Relaxed structures: ScAgS2

Films of ScAgS2 with (11-20) faces were cut to different thicknesses. Each has the bulk's composition, and bare surfaces. Indices refer to the conventional cell of the ordered crystal (R3m). The in-plane lattice was held at the bulk's, and all atoms relaxed.

The (11-20) surface of ScAgS2 (R3m), 3.7 Å film, relaxed in PBEsol (VASP):
8
Lattice="7.0878 -0.0021 0 -1.9322 6.1148 0 0 0 14.85" pbc="T T F"
S 0.997 1.846 6.35
S 4.248 4.275 6.272
Sc 6.112 3.032 7.276
Ag 2.028 4.044 7.256
Ag 2.994 0.987 7.594
Sc 5.146 6.089 7.574
S 0.031 4.903 8.5
S 5.214 1.217 8.578

The (11-20) surface of ScAgS2 (R3m), 5.5 Å film, relaxed in PBEsol (VASP):
12
Lattice="7.0878 -0.0021 0 -1.9322 6.1148 0 0 0 16.6999" pbc="T T F"
S 4.291 4.806 6.305
S 0.867 1.62 6.398
Sc -0.995 3.203 6.717
Ag 2.473 3.358 6.69
Sc 6.931 0.04 8.35
Ag 2.613 1.084 8.35
S 4.996 1.697 8.35
S 0.1 4.686 8.35
Sc -0.995 3.203 9.982
Ag 2.473 3.358 10.01
S 0.867 1.62 10.302
S 4.291 4.806 10.395

The (11-20) surface of ScAgS2 (R3m), 7.4 Å film, relaxed in PBEsol (VASP):
16
Lattice="7.0878 -0.0021 0 -1.9322 6.1148 0 0 0 18.5499" pbc="T T F"
S 4.308 4.618 6.303
S 0.944 1.61 6.369
Sc -0.953 3.095 6.892
Ag 2.223 3.651 7.014
Ag 2.781 1.07 8.083
Sc 5.103 6.107 8.095
S 0.171 4.649 8.397
S 5.105 1.595 8.497
S 4.139 4.652 10.053
S 1.137 1.592 10.153
Sc 6.069 3.05 10.455
Ag 1.815 4.127 10.467
Ag 3.189 0.593 11.536
Sc 0.013 0.038 11.658
S 5.274 1.561 12.247
S -0.022 4.668 12.181
